Relaxed structures: CaMgGe

In CaMgGe, every Mg atom was replaced by Zn or Cd. Each began in the structure of CaMgGe, and the atoms and the lattice relaxed within its symmetry.

CaMgGe (P4/nmm), relaxed in r2SCAN-L (VASP):
{"group": "P4/nmm", "origin": 2, "cell": {"a": 4.367, "c": 7.299}, "sites": [["Ca", "2c", 0.25, 0.25, 0.6542], ["Ge", "2c", 0.25, 0.25, 0.2344], ["Mg", "2a", 0.25, 0.75, 0]]}

CaZnGe (P4/nmm), relaxed in r2SCAN-L (VASP):
{"group": "P4/nmm", "origin": 2, "cell": {"a": 4.246, "c": 6.952}, "sites": [["Ca", "2c", 0.25, 0.25, 0.6757], ["Ge", "2c", 0.25, 0.25, 0.2275], ["Zn", "2a", 0.25, 0.75, 0]]}

CaZnGe (P4/nmm), relaxed in HSE06 (our DFT code):
{"group": "P4/nmm", "origin": 2, "cell": {"a": 4.27, "c": 7.042}, "sites": [["Ca", "2c", 0.25, 0.25, 0.674], ["Ge", "2c", 0.25, 0.25, 0.2255], ["Zn", "2a", 0.25, 0.75, 0]]}

CaCdGe (P4/nmm), relaxed in r2SCAN-L (VASP):
{"group": "P4/nmm", "origin": 2, "cell": {"a": 4.394, "c": 7.374}, "sites": [["Ca", "2c", 0.25, 0.25, 0.6635], ["Cd", "2a", 0.25, 0.75, 0], ["Ge", "2c", 0.25, 0.25, 0.2509]]}

CaCdGe (P4/nmm), held on the lattice of CaMgGe, relaxed in r2SCAN-L (VASP):
{"group": "P4/nmm", "origin": 2, "cell": {"a": 4.37, "c": 7.291}, "sites": [["Ca", "2c", 0.25, 0.25, 0.6633], ["Cd", "2a", 0.25, 0.75, 0], ["Ge", "2c", 0.25, 0.25, 0.2514]]}
